Relaxed structures: Pt5Pd2Zn

In Pt5Pd2Zn, one Pd atom in 8 was replaced by Fe or Ag. All runs used one cell of 32 atoms, in which the atoms and the lattice relaxed.

Pt5Pd2Zn (Pbam), relaxed in r2SCAN:
{"group": "Pbam", "cell": {"a": 5.502, "b": 11.035, "c": 3.936}, "sites": [["Pd", "4g", 0.2333, 0.3812, 0], ["Pt", "2b", 0, 0, 0.5], ["Pt", "4g", 0.2356, 0.1282, 0], ["Pt", "4h", 0.0161, 0.7456, 0.5], ["Zn", "2d", 0, 0.5, 0.5]]}

Pt5Pd2Zn (Pbam), relaxed in PBEsol:
{"group": "Pbam", "cell": {"a": 5.468, "b": 10.971, "c": 3.911}, "sites": [["Pd", "4g", 0.2369, 0.3802, 0], ["Pt", "2b", 0, 0, 0.5], ["Pt", "4g", 0.2389, 0.1276, 0], ["Pt", "4h", 0.0122, 0.746, 0.5], ["Zn", "2d", 0, 0.5, 0.5]]}

Pt5Pd2Zn (Pbam), relaxed in HSE06:
{"group": "Pbam", "cell": {"a": 5.482, "b": 10.977, "c": 3.955}, "sites": [["Pd", "4g", 0.222, 0.3827, 0], ["Pt", "2b", 0, 0, 0.5], ["Pt", "4g", 0.2237, 0.1302, 0], ["Pt", "4h", 0.0304, 0.7463, 0.5], ["Zn", "2d", 0, 0.5, 0.5]]}

Pt5Pd2Zn (Pbam), relaxed in HISS:
{"group": "Pbam", "cell": {"a": 5.468, "b": 10.935, "c": 3.951}, "sites": [["Pd", "4g", 0.2191, 0.3835, 0], ["Pt", "2b", 0, 0, 0.5], ["Pt", "4g", 0.2211, 0.1308, 0], ["Pt", "4h", 0.0343, 0.7463, 0.5], ["Zn", "2d", 0, 0.5, 0.5]]}

Fe substituting for Pd in Pt5Pd2Zn (Pbam), 1 in 8, spin-polarized, relaxed in r2SCAN:
32
Lattice="-5.4954 0.0334 -3.9357 5.4954 -0.0334 -3.9357 0.067 -11.006 0" pbc="T T T"
Zn -2.667 -10.985 -5.899
Pt 0.086 -10.999 -5.903
Pt 2.753 -8.293 -5.904
Pt 0.022 -8.169 -5.925
Zn -0.013 -5.482 -5.871
Pt 2.733 -5.544 -5.914
Pt 0.081 -2.803 -5.905
Pt -2.68 -2.696 -5.894
Pd -1.38 -9.679 -3.936
Pd 4.121 -9.695 -3.936
Pt -4.124 -9.562 -3.936
Pt 1.385 -9.601 -3.936
Fe -4.053 -6.904 -3.936
Pt -1.4 -6.9 -3.936
Pt 4.199 -6.87 -3.936
Pd 1.364 -6.838 -3.936
Pt -4.12 -4.209 -3.936
Pd -1.332 -4.166 -3.936
Pd 4.175 -4.176 -3.936
Pt 1.425 -4.121 -3.936
Pt -1.303 -1.388 -3.936
Pt 4.194 -1.416 -3.936
Pd -4.04 -1.315 -3.936
Pd 1.468 -1.323 -3.936
Zn -2.667 -10.985 -1.972
Pt 0.086 -10.999 -1.969
Pt 2.753 -8.293 -1.967
Zn -0.013 -5.482 -2
Pt 2.733 -5.544 -1.958
Pt 0.081 -2.803 -1.966
Pt -2.68 -2.696 -1.977
Pt 0.022 -8.169 -1.947

Fe substituting for Pd in Pt5Pd2Zn (Pbam), 1 in 8, spin-polarized, relaxed in PBEsol:
32
Lattice="-5.4614 0.0257 -3.9068 5.4614 -0.0257 -3.9068 0.0514 -10.9465 0" pbc="T T T"
Zn -2.67 -10.928 -5.857
Pt 0.065 -10.938 -5.86
Pt 2.731 -8.239 -5.867
Pt 0.019 -8.133 -5.882
Pt 2.715 -5.509 -5.873
Pt 0.062 -2.783 -5.863
Pt -2.679 -2.691 -5.851
Zn -0.006 -5.461 -5.843
Pd -1.374 -9.621 -3.907
Pd 4.088 -9.63 -3.907
Pt -4.103 -9.518 -3.907
Pt 1.369 -9.547 -3.907
Fe -4.029 -6.873 -3.907
Pt -1.389 -6.861 -3.907
Pd 1.354 -6.802 -3.907
Pt 4.161 -6.836 -3.907
Pt -4.094 -4.173 -3.907
Pd 4.138 -4.15 -3.907
Pd -1.327 -4.144 -3.907
Pt 1.407 -4.097 -3.907
Pt -1.309 -1.381 -3.907
Pt 4.152 -1.402 -3.907
Pd -4.03 -1.314 -3.907
Pd 1.44 -1.321 -3.907
Zn -2.67 -10.928 -1.957
Pt 0.065 -10.938 -1.954
Zn -0.006 -5.461 -1.971
Pt 0.062 -2.783 -1.951
Pt -2.679 -2.691 -1.963
Pt 2.731 -8.239 -1.947
Pt 0.019 -8.133 -1.932
Pt 2.715 -5.509 -1.941

Fe substituting for Pd in Pt5Pd2Zn (Pbam), 1 in 8, spin-polarized, relaxed in HSE06 (doubtful):
32
Lattice="-5.507 0.0296 -3.9184 5.507 -0.0296 -3.9184 0.0595 -11.0081 0" pbc="T T T"
Zn -2.678 -10.987 -5.873
Pt 0.085 -11.004 -5.877
Pt 2.758 -8.297 -5.871
Pt 0.022 -8.166 -5.899
Pt 2.735 -5.542 -5.884
Pt 0.077 -2.808 -5.878
Pt -2.694 -2.691 -5.869
Zn -0.026 -5.477 -5.83
Pd -1.376 -9.682 -3.918
Pd 4.132 -9.696 -3.918
Pt -4.133 -9.564 -3.918
Pt 1.385 -9.604 -3.918
Fe -4.063 -6.913 -3.918
Pt -1.415 -6.916 -3.918
Pt 4.2 -6.87 -3.918
Pd 1.363 -6.841 -3.918
Pt -4.138 -4.219 -3.918
Pd -1.352 -4.152 -3.918
Pd 4.176 -4.163 -3.918
Pt 1.427 -4.119 -3.918
Pt -1.309 -1.389 -3.918
Pt 4.203 -1.417 -3.918
Pd -4.056 -1.327 -3.918
Pd 1.467 -1.33 -3.918
Zn -2.678 -10.987 -1.964
Pt 0.085 -11.004 -1.96
Pt 2.758 -8.297 -1.966
Zn -0.026 -5.477 -2.007
Pt 2.735 -5.542 -1.953
Pt 0.077 -2.808 -1.959
Pt -2.694 -2.691 -1.968
Pt 0.022 -8.166 -1.938

Fe substituting for Pd in Pt5Pd2Zn (Pbam), 1 in 8, spin-polarized, relaxed in HISS (doubtful):
32
Lattice="-5.5003 0.0316 -3.9035 5.5003 -0.0316 -3.9035 0.0635 -10.9948 0" pbc="T T T"
Zn -2.675 -10.974 -5.852
Pt 0.086 -10.988 -5.857
Pt 0.046 -8.145 -5.879
Pt 2.738 -5.538 -5.863
Pt 0.059 -2.811 -5.856
Pt 2.78 -8.298 -5.848
Zn -0.023 -5.47 -5.804
Pt -2.709 -2.679 -5.846
Pd -1.353 -9.672 -3.903
Pd 4.148 -9.689 -3.903
Pt -4.108 -9.553 -3.903
Pt 1.4 -9.593 -3.903
Fe -4.052 -6.898 -3.903
Pt -1.405 -6.909 -3.903
Pt 4.203 -6.863 -3.903
Pd 1.377 -6.834 -3.903
Pt -4.143 -4.218 -3.903
Pd 4.16 -4.158 -3.903
Pd -1.357 -4.14 -3.903
Pt 1.422 -4.115 -3.903
Pt -1.319 -1.385 -3.903
Pt 4.184 -1.417 -3.903
Pd -4.067 -1.329 -3.903
Pd 1.447 -1.33 -3.903
Zn -2.675 -10.974 -1.955
Pt 0.086 -10.988 -1.95
Pt 2.78 -8.298 -1.959
Zn -0.023 -5.47 -2.003
Pt 0.059 -2.811 -1.951
Pt -2.709 -2.679 -1.961
Pt 0.046 -8.145 -1.928
Pt 2.738 -5.538 -1.944

Ag substituting for Pd in Pt5Pd2Zn (Pbam), 1 in 8, relaxed in r2SCAN:
32
Lattice="-5.5125 -0.005 -3.9435 5.5125 0.005 -3.9435 -0.01 -11.0417 0" pbc="T T T"
Pt 2.652 -8.326 -5.914
Pt -0.112 -8.246 -5.908
Zn -0.019 -5.507 -5.883
Pt 0.096 -2.805 -5.911
Pt -2.66 -2.715 -5.923
Pt 0 -0.003 -5.909
Zn 2.757 0.001 -5.913
Pt -4.232 -9.654 -3.943
Pd -1.498 -9.741 -3.943
Pd 4.033 -9.733 -3.943
Pt 1.285 -9.621 -3.943
Pt -1.455 -6.942 -3.943
Pt 4.025 -6.943 -3.943
Ag -4.247 -6.832 -3.943
Pd 1.275 -6.827 -3.943
Pd -1.291 -4.204 -3.943
Pd 4.253 -4.21 -3.943
Pt -4.04 -4.085 -3.943
Pt 1.464 -4.099 -3.943
Pt -1.298 -1.42 -3.943
Pt 4.224 -1.414 -3.943
Pd -4.038 -1.317 -3.943
Pd 1.476 -1.308 -3.943
Pt 2.652 -8.326 -1.973
Pt -0.112 -8.246 -1.978
Pt -2.753 -5.516 -1.966
Zn -0.019 -5.507 -2.004
Pt 2.76 -5.511 -1.978
Pt 0.096 -2.805 -1.976
Pt -2.66 -2.715 -1.964
Pt 0 -0.003 -1.978
Zn 2.757 0.001 -1.974

Ag substituting for Pd in Pt5Pd2Zn (Pbam), 1 in 8, relaxed in PBEsol:
32
Lattice="-5.477 -0.0066 -3.9183 5.477 0.0066 -3.9183 -0.0132 -10.9782 0" pbc="T T T"
Pt 2.654 -8.273 -5.877
Pt -0.093 -8.204 -5.871
Pt -2.734 -5.483 -5.884
Zn -0.016 -5.478 -5.852
Pt 0.072 -2.786 -5.874
Pt -2.665 -2.703 -5.884
Pt 0 -0.003 -5.871
Zn 2.739 0.003 -5.876
Pd -1.472 -9.675 -3.918
Pd 4.023 -9.666 -3.918
Pt -4.189 -9.603 -3.918
Pt 1.292 -9.571 -3.918
Pt -1.432 -6.897 -3.918
Pt 4.015 -6.896 -3.918
Ag -4.204 -6.801 -3.918
Pd 1.282 -6.798 -3.918
Pd -1.3 -4.173 -3.918
Pd 4.203 -4.172 -3.918
Pt -4.033 -4.069 -3.918
Pt 1.435 -4.082 -3.918
Pt -1.309 -1.407 -3.918
Pt 4.177 -1.398 -3.918
Pd -4.032 -1.32 -3.918
Pd 1.445 -1.311 -3.918
Pt 2.654 -8.273 -1.96
Pt -0.093 -8.204 -1.966
Pt -2.734 -5.483 -1.953
Zn -0.016 -5.478 -1.984
Pt 0.072 -2.786 -1.962
Pt -2.665 -2.703 -1.952
Pt 0 -0.003 -1.965
Zn 2.739 0.003 -1.961

Ag substituting for Pd in Pt5Pd2Zn (Pbam), 1 in 8, relaxed in HSE06:
32
Lattice="-5.4992 0.0045 -3.9557 5.4992 -0.0045 -3.9557 0.009 -10.996 0" pbc="T T T"
Pt 2.601 -8.292 -5.932
Pt -0.157 -8.216 -5.928
Zn -0.016 -5.48 -5.896
Pt 2.754 -5.497 -5.929
Pt 0.163 -2.785 -5.929
Pt -2.585 -2.708 -5.939
Pt 0 -0.002 -5.93
Pd -1.521 -9.713 -3.956
Pd 3.991 -9.713 -3.956
Pt -4.253 -9.592 -3.956
Pt 1.248 -9.567 -3.956
Pt -1.486 -6.931 -3.956
Pt 3.98 -6.934 -3.956
Ag -4.269 -6.787 -3.956
Pd 1.24 -6.787 -3.956
Pd -1.237 -4.197 -3.956
Pd 4.291 -4.213 -3.956
Pt 1.516 -4.063 -3.956
Pt -3.978 -4.043 -3.956
Pt -1.238 -1.43 -3.956
Pt 4.269 -1.435 -3.956
Pd -3.977 -1.291 -3.956
Pd 1.525 -1.29 -3.956
Pt 2.601 -8.292 -1.979
Pt -0.157 -8.216 -1.984
Zn -0.016 -5.48 -2.016
Pt 2.754 -5.497 -1.982
Pt 0.163 -2.785 -1.982
Pt -2.585 -2.708 -1.972
Zn -2.748 -0.001 -1.976
Pt 0 -0.002 -1.982
Zn 2.751 -0.005 -1.979

Ag substituting for Pd in Pt5Pd2Zn (Pbam), 1 in 8, relaxed in HISS:
32
Lattice="-5.4864 0.0072 -3.9486 5.4864 -0.0072 -3.9486 0.0143 -10.9605 0" pbc="T T T"
Pt 2.58 -8.266 -5.922
Pt -0.171 -8.187 -5.917
Zn -0.016 -5.461 -5.882
Pt 2.747 -5.482 -5.919
Pt 0.184 -2.776 -5.919
Pt -2.558 -2.699 -5.927
Zn -2.741 0 -5.924
Pt 0.001 -0.001 -5.921
Pd -1.526 -9.689 -3.949
Pd 3.971 -9.689 -3.949
Pt -4.251 -9.553 -3.949
Pt 1.237 -9.533 -3.949
Pt -1.493 -6.915 -3.949
Pt 3.964 -6.916 -3.949
Ag -4.269 -6.758 -3.949
Pd 1.226 -6.759 -3.949
Pd -1.219 -4.189 -3.949
Pd 4.295 -4.209 -3.949
Pt -3.957 -4.025 -3.949
Pt 1.527 -4.043 -3.949
Pt -1.218 -1.429 -3.949
Pt 4.273 -1.438 -3.949
Pd -3.95 -1.279 -3.949
Pd 1.539 -1.279 -3.949
Pt 2.58 -8.266 -1.976
Pt -0.171 -8.187 -1.98
Zn -0.016 -5.461 -2.015
Pt 2.747 -5.482 -1.978
Pt 0.184 -2.776 -1.978
Pt -2.558 -2.699 -1.97
Zn -2.741 0 -1.973
Pt 0.001 -0.001 -1.976
